Relaxed structures: SnSi7C8

The amount of N in SnSi7C8 was varied, by putting it in place of one C atom (site 5 of 8) in cells of 32 and 16 atoms. In each cell the atoms and the lattice relaxed.

N substituting for C (site 5 of 8) in SnSi7C8 (Cm), 6.25% N, relaxed in r2SCAN (VASP):
32
Lattice="-0.0008 -6.2699 0.0029 -1.3871 -3.1376 5.2679 -10.5992 -1.5688 0.0021" pbc="T T T"
Si -4.763 -6.267 0.615
Si -4.758 -3.139 0.615
Si -7.397 -1.569 0.832
Si -7.397 -4.706 0.891
Sn -10.207 -6.276 1.035
Sn -10.203 -3.129 1.033
C -2.92 -6.271 1.103
C -2.908 -3.137 1.104
C -5.589 -4.702 1.307
C -5.588 -1.568 1.314
C -8.154 -6.28 1.59
C -8.152 -3.129 1.59
Si -2.593 -7.835 2.161
Si -2.598 -4.709 2.161
C -0.781 -7.835 2.759
C -0.784 -4.708 2.758
Si -5.519 -7.839 3.238
Si -5.548 -4.705 3.228
Si -8.149 -6.231 3.478
Si -8.148 -3.18 3.479
Si -10.96 -7.84 3.671
C -3.7 -7.839 3.713
Si -10.952 -4.706 3.68
C -3.715 -4.707 3.709
C -6.348 -9.395 3.985
C -6.347 -6.283 3.984
N -9.058 -7.841 4.18
C -9.066 -4.706 4.188
Si -3.319 -6.271 4.72
Si -3.33 -3.139 4.719
C -1.494 -6.271 5.071
C -1.519 -3.138 5.063

N substituting for C (site 5 of 8) in SnSi7C8 (Cm), 6.25% N, relaxed in PBEsol (VASP):
32
Lattice="-0.0008 -6.2731 0.0043 -1.3884 -3.1404 5.2679 -10.5936 -1.5696 0.0066" pbc="T T T"
Si -4.76 -6.273 0.62
Si -4.756 -3.139 0.617
Si -7.392 -1.571 0.833
Si -7.395 -4.706 0.883
Sn -10.201 -6.279 1.04
Sn -10.198 -3.131 1.038
C -2.917 -6.275 1.107
C -2.905 -3.139 1.107
C -5.586 -4.705 1.308
C -5.583 -1.569 1.316
C -8.15 -6.283 1.594
C -8.15 -3.13 1.593
Si -2.594 -7.839 2.165
Si -2.598 -4.712 2.163
C -0.78 -7.84 2.76
C -0.782 -4.712 2.758
Si -5.521 -7.843 3.237
Si -5.549 -4.71 3.229
Si -8.15 -6.239 3.487
Si -8.15 -3.178 3.485
Si -10.949 -7.845 3.677
C -3.701 -7.844 3.716
Si -10.941 -4.709 3.684
C -3.716 -4.71 3.711
C -6.346 -9.401 3.989
C -6.346 -6.287 3.987
N -9.053 -7.845 4.185
C -9.064 -4.709 4.191
Si -3.323 -6.276 4.722
Si -3.335 -3.142 4.721
C -1.494 -6.275 5.074
C -1.519 -3.141 5.066

N substituting for C (site 5 of 8) in SnSi7C8 (Cm), 6.25% N, relaxed in LDA (CP2K):
32
Lattice="-0.0008 -6.2159 0.0037 -1.3746 -3.1112 5.2164 -10.494 -1.5553 0.0048" pbc="T T T"
Si -4.718 -6.215 0.612
Si -4.714 -3.111 0.61
Si -7.328 -1.556 0.825
Si -7.33 -4.664 0.88
Sn -10.11 -6.221 1.025
Sn -10.107 -3.103 1.023
C -2.891 -6.218 1.094
C -2.88 -3.11 1.095
C -5.537 -4.662 1.295
C -5.535 -1.555 1.303
C -8.088 -6.226 1.572
C -8.087 -3.101 1.571
Si -2.566 -7.768 2.142
Si -2.57 -4.669 2.14
C -0.766 -7.768 2.725
C -0.769 -4.668 2.723
Si -5.466 -7.772 3.207
Si -5.494 -4.666 3.198
Si -8.071 -6.177 3.446
Si -8.071 -3.153 3.445
Si -10.85 -7.773 3.639
Si -10.838 -4.666 3.647
C -3.661 -7.772 3.681
C -3.675 -4.667 3.676
C -6.286 -9.315 3.947
C -6.285 -6.23 3.945
N -8.968 -7.773 4.142
C -8.976 -4.665 4.149
Si -3.285 -6.218 4.677
Si -3.295 -3.113 4.677
C -1.471 -6.218 5.037
C -1.494 -3.112 5.03

N substituting for C (site 5 of 8) in SnSi7C8 (Cm), 12.5% N, relaxed in r2SCAN (VASP):
16
Lattice="0 3.1323 0 1.3762 0 -5.2648 -10.5772 1.5662 -0.014" pbc="T T T"
Si -3.377 3.132 -4.657
Si -5.987 1.566 -4.394
Sn -8.8 3.132 -4.25
C -1.526 3.132 -4.175
C -4.192 1.566 -3.964
C -6.759 3.132 -3.675
Si -1.214 1.566 -3.114
C 0.605 1.566 -2.517
Si -4.141 1.566 -2.049
Si -6.756 3.132 -1.779
Si -9.576 1.566 -1.633
C -2.32 1.566 -1.563
C -4.961 3.132 -1.292
N -7.656 1.566 -1.083
Si -1.931 3.132 -0.562
C -0.109 3.132 -0.21

N substituting for C (site 5 of 8) in SnSi7C8 (Cm), 12.5% N, relaxed in PBEsol (VASP):
16
Lattice="0 3.1348 0 1.3788 0 -5.2655 -10.5647 1.5674 -0.0056" pbc="T T T"
Si -3.367 3.135 -4.654
Si -5.981 1.567 -4.395
Sn -8.789 3.135 -4.243
C -1.516 3.135 -4.172
C -4.183 1.567 -3.963
C -6.75 3.135 -3.671
Si -1.209 1.567 -3.11
C 0.612 1.567 -2.514
Si -4.141 1.567 -2.048
Si -6.752 3.135 -1.773
Si -9.551 1.567 -1.622
C -2.318 1.567 -1.562
C -4.955 3.135 -1.287
N -7.648 1.567 -1.077
Si -1.933 3.135 -0.561
C -0.108 3.135 -0.208

N substituting for C (site 5 of 8) in SnSi7C8 (Cm), 12.5% N, relaxed in LDA (CP2K):
16
Lattice="0 3.1052 0 1.3666 0 -5.213 -10.4713 1.5526 -0.0056" pbc="T T T"
Si -3.341 3.105 -4.607
Si -5.931 1.553 -4.346
Sn -8.716 3.105 -4.203
C -1.507 3.105 -4.13
C -4.151 1.553 -3.922
C -6.704 3.105 -3.642
Si -1.196 1.553 -3.08
C 0.612 1.553 -2.497
Si -4.1 1.553 -2.025
Si -6.684 3.105 -1.765
Si -9.475 1.553 -1.606
C -2.292 1.553 -1.544
C -4.91 3.105 -1.275
N -7.579 1.553 -1.068
Si -1.91 3.105 -0.551
C -0.099 3.105 -0.191
